Relaxed structures: KNbO3

Shear strain was applied to KNbO3 between [11-20] and [1-100]. The strain is the decrease of the right angle between them, in hundredths of a radian. Only the atoms relaxed in the strained cells.

KNbO3 (R3m), relaxed in optPBE-vdW (VASP):
{"group": "R3m", "cell": {"a": 5.732, "c": 7.051}, "sites": [["K", "3a", 0, 0, 0.0006], ["Nb", "3a", 0, 0, 0.4876], ["O", "9b", 0.0027, 0.5013, 0.0173]]}

KNbO3 (R3m), +0.75% shear strain between [11-20] and [1-100], relaxed in HSE06 (our DFT code):
5
Lattice="-2.8287 1.626 -2.327 2.8409 1.6473 -2.327 -0.0123 -3.2734 -2.327" pbc="T T T"
K 2.827 -1.625 -4.652
Nb -0.003 0.002 -3.396
O -1.401 -0.812 -2.452
O 1.402 -0.808 -2.453
O 0.004 1.618 -2.452

KNbO3 (R3m), +0.75% shear strain between [11-20] and [1-100], relaxed in PBEsol (our DFT code):
5
Lattice="-2.8228 1.6227 -2.3164 2.8351 1.6439 -2.3164 -0.0123 -3.2666 -2.3164" pbc="T T T"
Nb -0.009 0 -3.408
O -1.408 -0.817 -2.428
O 1.413 -0.811 -2.431
O 0.008 1.628 -2.429
K -0.004 0 -0.007

KNbO3 (R3m), +0.75% shear strain between [11-20] and [1-100], relaxed in r2SCAN (our DFT code):
5
Lattice="-2.834 1.6291 -2.3282 2.8463 1.6504 -2.3282 -0.0123 -3.2795 -2.3282" pbc="T T T"
Nb -0.007 -0.001 -3.41
O -1.409 -0.817 -2.446
O 1.413 -0.811 -2.449
O 0.007 1.63 -2.448
K -0.003 -0.001 -0.004

KNbO3 (R3m), +0.75% shear strain between [11-20] and [1-100], relaxed in optPBE-vdW (VASP):
5
Lattice="-2.8601 1.6441 -2.3504 2.8725 1.6656 -2.3504 -0.0124 -3.3097 -2.3504" pbc="T T T"
Nb -0.006 0 -3.438
O -1.42 -0.823 -2.471
O 1.423 -0.818 -2.473
O 0.006 1.641 -2.472
K -0.003 0 -0.004

KNbO3 (R3m), +1.5% shear strain between [11-20] and [1-100], relaxed in HSE06 (our DFT code):
5
Lattice="-2.8225 1.6154 -2.327 2.8471 1.6579 -2.327 -0.0245 -3.2734 -2.327" pbc="T T T"
K 2.817 -1.615 -4.652
Nb -0.012 0 -3.395
O -1.399 -0.814 -2.45
O 1.405 -0.805 -2.455
O 0.011 1.618 -2.452

KNbO3 (R3m), +1.5% shear strain between [11-20] and [1-100], relaxed in PBEsol (our DFT code):
5
Lattice="-2.8167 1.6121 -2.3164 2.8412 1.6545 -2.3164 -0.0245 -3.2666 -2.3164" pbc="T T T"
Nb -0.017 0.001 -3.409
O -1.406 -0.82 -2.426
O 1.415 -0.808 -2.432
O 0.015 1.628 -2.429
K 2.834 1.655 -2.324

KNbO3 (R3m), +1.5% shear strain between [11-20] and [1-100], relaxed in optPBE-vdW (VASP):
5
Lattice="-2.8539 1.6334 -2.3504 2.8787 1.6764 -2.3504 -0.0248 -3.3097 -2.3504" pbc="T T T"
Nb -0.013 0 -3.438
O -1.418 -0.826 -2.47
O 1.425 -0.815 -2.474
O 0.013 1.641 -2.472
K 2.873 1.676 -2.355

KNbO3 (R3m), +2.25% shear strain between [11-20] and [1-100], relaxed in HSE06 (our DFT code):
5
Lattice="-2.8164 1.6048 -2.327 2.8532 1.6686 -2.327 -0.0368 -3.2734 -2.327" pbc="T T T"
K 2.807 -1.605 -4.653
Nb -0.02 0 -3.396
O 1.408 -0.801 -2.456
O 0.018 1.618 -2.452
O -1.397 -0.816 -2.449

KNbO3 (R3m), +2.25% shear strain between [11-20] and [1-100], relaxed in PBEsol (our DFT code):
5
Lattice="-2.8106 1.6015 -2.3164 2.8473 1.6651 -2.3164 -0.0367 -3.2666 -2.3164" pbc="T T T"
Nb -0.024 0.004 -3.407
O -1.405 -0.824 -2.425
O 1.417 -0.807 -2.435
O 0.022 1.626 -2.429
K 2.837 1.666 -2.323

KNbO3 (R3m), +2.25% shear strain between [11-20] and [1-100], relaxed in r2SCAN (our DFT code):
5
Lattice="-2.8217 1.6078 -2.3282 2.8586 1.6717 -2.3282 -0.0369 -3.2795 -2.3282" pbc="T T T"
Nb -0.023 0.001 -3.411
O 1.417 -0.806 -2.451
O -1.405 -0.822 -2.444
O 0.02 1.627 -2.447
K 2.849 1.672 -2.332

KNbO3 (R3m), +2.25% shear strain between [11-20] and [1-100], relaxed in optPBE-vdW (VASP):
5
Lattice="-2.8477 1.6226 -2.3504 2.8849 1.6871 -2.3504 -0.0372 -3.3097 -2.3504" pbc="T T T"
Nb -0.019 0.002 -3.439
O -1.417 -0.829 -2.469
O 1.426 -0.813 -2.475
O 0.018 1.64 -2.471
K 2.877 1.688 -2.355

KNbO3 (R3m), +2.25% shear strain between [11-20] and [1-100], relaxed in LDA (SIESTA):
5
Lattice="-2.7817 1.585 -2.288 2.8181 1.648 -2.288 -0.0364 -3.233 -2.288" pbc="T T T"
Nb -0.044 0 -3.428
O -1.393 -0.823 -2.365
O 1.418 -0.795 -2.378
O 0.037 1.619 -2.368
K -0.018 -0.001 -0.031
